Crystal record: Y5Cr2B7 (Cmmm)

The starting structure is that of Tm5Re2C7 (Cmmm), with Re replaced by Cr, Tm replaced by Y, and C replaced by B.

Method
VASP relaxed the atoms and the lattice in PBE, with PBE PAW potentials (B, Cr_pv, Y_sv), a 520 eV cutoff, Gaussian smearing of 0.1 eV and 4×4×7 k-points along the computed cell's own vectors. The spins are collinear and spin–orbit coupling is left out, so no moment has an orbital part. An atom's moment is the part within a sphere round it, so the atoms' moments needn't add up to the cell's. In a test, such moments on V to Ni lay typically 0.2 to 0.4 μB from measured ordered moments. In a test, a search of spin orders like the one below ended with antiparallel spins for three in four known antiferromagnets, and with parallel ones for seven in eight ferromagnets.

Computing times, on virtual CPUs of a shared server
Method | k-points | Work | Runs | Total CPU time
PBE (VASP) | 4×4×7 | 1 cell of 14 atoms, relaxed | 9 | 8 h
A total includes any relaxation, mostly from another method's geometry, and further runs for band edges, spin states, other properties or references, whose cells and meshes can differ.

A machine-learned potential finds that the relaxed structure, once disturbed, distorts and gains about 13 meV per atom or more. The PBE formation energy is against the pure elements, each relaxed by the same method, and has no fitted corrections. In a test on known compounds, such values lay typically 0.05 eV per atom from measured enthalpies, and over 0.18 in one case of ten. It doesn't show whether the crystal is stable against other compounds.

Results
Net spin moment of the 14-atom cell: PBE gives 1.84 μB
Formation energy: PBE gives −0.007 eV/atom
Volume: PBE gives 15.76 Å³ per atom

In PBE the state given has parallel spins, and no gap or one of under 0.1 eV. Its spins started with sizes of 3 μB on Cr. The crystal was first relaxed from a start with parallel spins, and two other patterns of signs were then tried at that geometry. The first state is the one given. The nearest other had antiparallel spins that cancel, and lay 10 meV per atom of Cr above it. An order that wasn't tried may lie lower. The relaxation kept the symmetry of the atoms and their starting spins. Any distortions of under 0.02 Å were then averaged out.

Structure
The crystal is orthorhombic, Cmmm (No. 65), with a = 8.264 Å, b = 14.517 Å, c = 3.679 Å. These and the sites are of the conventional cell, and the computed one has 14 atoms.

Element | Site | Position | Spin moment in PBE (μB)
B | 4j | 0, 0.3435, 1/2 | −0.07
B | 2a | 0, 0, 0 | 0.00
B | 4g | 0.1929, 0, 0 | 0.02
B | 4e | 1/4, 1/4, 0 | −0.07
Cr | 4i | 0, 0.2857, 0 | 1.02
Y | 2b | 0, 1/2, 0 | 0.03
Y | 8q | 0.1956, 0.1274, 1/2 | −0.03